Relaxed structures: SnSi3

Films of SnSi3 with (11-20) faces were cut to different thicknesses. Hydrogen caps every broken bond. The in-plane lattice was held at the bulk's, and all atoms relaxed.

The (11-20) surface of SnSi3 (R3m), 10.2 Å film, hydrogen-capped, relaxed in PBE (GPAW):
28
Lattice="7.0839 -0.0001 0 -2.3416 6.6545 0 0 0 23.9426" pbc="T T F"
H 1.826 0.897 6.326
H 0.759 4.872 6.536
H 5.014 1.132 6.908
H 4.389 4.662 6.912
Sn 1.17 1.649 7.743
Si 1.345 4.221 7.761
Si 5.824 0.759 8.125
Si 3.541 5.021 8.108
Si 2.467 0.894 9.858
Sn 0.024 4.976 9.862
Si 4.698 1.672 10.015
Si 4.631 4.102 10.02
Si 5.771 0.78 11.971
Sn 1.172 1.647 11.971
Si 1.311 4.214 11.971
Si 3.547 4.991 11.971
Si 4.698 1.672 13.928
Si 4.631 4.102 13.923
Si 2.467 0.894 14.084
Sn 0.024 4.976 14.081
Si 5.824 0.759 15.818
Si 3.541 5.021 15.835
Sn 1.17 1.649 16.199
Si 1.345 4.221 16.182
H 5.014 1.132 17.035
H 4.389 4.662 17.031
H 0.759 4.872 17.406
H 1.826 0.897 17.617

The (11-20) surface of SnSi3 (R3m), 12.2 Å film, hydrogen-capped, relaxed in PBE (GPAW):
32
Lattice="7.0839 -0.0001 0 -2.3416 6.6545 0 0 0 25.9791" pbc="T T F"
H 1.804 0.897 6.298
H 0.783 4.879 6.518
H 5.005 1.13 6.94
H 4.404 4.663 6.946
Sn 1.172 1.65 7.725
Si 1.35 4.222 7.749
Si 5.83 0.76 8.149
Si 3.542 5.021 8.133
Si 2.473 0.893 9.834
Sn 0.019 4.977 9.843
Si 4.7 1.671 10.04
Si 4.63 4.102 10.048
Sn 1.174 1.648 11.937
Si 1.306 4.21 11.945
Si 5.776 0.781 12.002
Si 3.539 4.99 12.002
Si 2.477 0.883 14.034
Si 4.71 1.663 13.977
Si 4.605 4.108 13.977
Sn 0.003 4.975 14.043
Si 5.801 0.775 15.931
Si 3.53 4.999 15.939
Sn 1.19 1.65 16.136
Si 1.302 4.22 16.145
Si 4.713 1.693 17.846
Si 4.659 4.087 17.83
Si 2.521 0.895 18.23
Sn 0.001 4.977 18.254
H 5.575 1.336 19.033
H 3.834 4.457 19.039
H 1.954 1.552 19.461
H 0.634 4.225 19.681
